Relaxed structures: Ga5N2As3

In Ga5N2As3, every Ga atom was replaced by B, Al or In. Each began in the structure of Ga5N2As3, and the atoms and the lattice relaxed within its symmetry.

Ga5N2As3 (Imm2), relaxed in mBEEF (VASP):
{"group": "Imm2", "cell": {"a": 3.686, "b": 18.423, "c": 5.18}, "sites": [["As", "2b", 0, 0.5, 0.7462], ["As", "4d", 0, 0.2987, 0.7554], ["Ga", "2a", 0, 0, 0.9502], ["Ga", "4d", 0, 0.1781, 0.9725], ["Ga", "4d", 0, 0.4008, 0.0499], ["N", "4d", 0, 0.0922, 0.7491]]}

Ga5N2As3 (Imm2), relaxed in HSE06 (our DFT code):
{"group": "Imm2", "cell": {"a": 3.678, "b": 18.401, "c": 5.173}, "sites": [["As", "2b", 0, 0.5, 0.7492], ["As", "4d", 0, 0.2991, 0.7551], ["Ga", "2a", 0, 0, 0.951], ["Ga", "4d", 0, 0.1786, 0.9676], ["Ga", "4d", 0, 0.4004, 0.0536], ["N", "4d", 0, 0.0919, 0.7486]]}

Ga5N2As3 (Imm2), relaxed in LDA (CP2K):
{"group": "Imm2", "cell": {"a": 3.641, "b": 18.25, "c": 5.141}, "sites": [["As", "2b", 0, 0.5, 0.2511], ["As", "4d", 0, 0.2989, 0.2439], ["Ga", "2a", 0, 0, 0.0476], ["Ga", "4d", 0, 0.1787, 0.0331], ["Ga", "4d", 0, 0.4006, 0.9462], ["N", "4d", 0, 0.0918, 0.2525]]}

B5N2As3 (Imm2), unstable to distortion according to a learned potential, relaxed in r2SCAN (our DFT code):
{"group": "Imm2", "cell": {"a": 3.085, "b": 15.224, "c": 4.358}, "sites": [["As", "2a", 0, 0, 0.75], ["As", "4d", 0, 0.1989, 0.7481], ["B", "2b", 0, 0.5, 0.9507], ["B", "4d", 0, 0.099, 0.0581], ["B", "4d", 0, 0.3222, 0.9597], ["N", "4d", 0, 0.4085, 0.7588]]}

B5N2As3 (Imm2), unstable to distortion according to a learned potential, relaxed in PBEsol (our DFT code):
{"group": "Imm2", "cell": {"a": 3.061, "b": 15.167, "c": 4.348}, "sites": [["As", "2b", 0, 0.5, 0.2505], ["As", "4d", 0, 0.3011, 0.2504], ["B", "2a", 0, 0, 0.0518], ["B", "4d", 0, 0.1773, 0.0425], ["B", "4d", 0, 0.4012, 0.9383], ["N", "4d", 0, 0.0912, 0.2426]]}

B5N2As3 (Imm2), unstable to distortion according to a learned potential, relaxed in HSE06 (our DFT code):
{"group": "Imm2", "cell": {"a": 3.063, "b": 15.163, "c": 4.347}, "sites": [["As", "2a", 0, 0, 0.7497], ["As", "4d", 0, 0.1989, 0.7487], ["B", "2b", 0, 0.5, 0.949], ["B", "4d", 0, 0.0989, 0.0607], ["B", "4d", 0, 0.3225, 0.9586], ["N", "4d", 0, 0.4086, 0.7576]]}

Al5N2As3 (Imm2), relaxed in mBEEF (VASP):
{"group": "Imm2", "cell": {"a": 3.623, "b": 18.198, "c": 5.075}, "sites": [["Al", "2b", 0, 0.5, 0.9427], ["Al", "4d", 0, 0.0988, 0.0627], ["Al", "4d", 0, 0.3225, 0.9608], ["As", "2a", 0, 0, 0.749], ["As", "4d", 0, 0.2, 0.7562], ["N", "4d", 0, 0.4088, 0.7495]]}

Al5N2As3 (Imm2), relaxed in HSE06 (our DFT code):
{"group": "Imm2", "cell": {"a": 3.626, "b": 18.248, "c": 5.079}, "sites": [["Al", "2a", 0, 0, 0.0594], ["Al", "4d", 0, 0.1769, 0.0381], ["Al", "4d", 0, 0.4012, 0.9371], ["As", "2b", 0, 0.5, 0.2519], ["As", "4d", 0, 0.2997, 0.2425], ["N", "4d", 0, 0.0911, 0.2517]]}

Al5N2As3 (Imm2), relaxed in LDA (CP2K):
{"group": "Imm2", "cell": {"a": 3.583, "b": 18.114, "c": 5.045}, "sites": [["Al", "2b", 0, 0.5, 0.06], ["Al", "4d", 0, 0.0983, 0.9363], ["Al", "4d", 0, 0.3236, 0.0392], ["As", "2a", 0, 0, 0.2528], ["As", "4d", 0, 0.2005, 0.2402], ["N", "4d", 0, 0.4091, 0.2529]]}

In5N2As3 (Imm2), relaxed in HSE06 (our DFT code):
{"group": "Imm2", "cell": {"a": 3.973, "b": 20.031, "c": 5.623}, "sites": [["As", "2b", 0, 0.5, 0.7502], ["As", "4d", 0, 0.2989, 0.7576], ["In", "2a", 0, 0, 0.9529], ["In", "4d", 0, 0.1802, 0.9708], ["In", "4d", 0, 0.4002, 0.0495], ["N", "4d", 0, 0.0927, 0.7455]]}

Al5N2As3 (Imm2), held on the lattice of Ga5N2As3, relaxed in HSE06 (our DFT code):
{"group": "Imm2", "cell": {"a": 3.678, "b": 18.401, "c": 5.173}, "sites": [["Al", "2b", 0, 0.5, 0.9421], ["Al", "4d", 0, 0.0988, 0.0616], ["Al", "4d", 0, 0.3231, 0.9625], ["As", "2a", 0, 0, 0.748], ["As", "4d", 0, 0.2, 0.7554], ["N", "4d", 0, 0.4088, 0.7505]]}
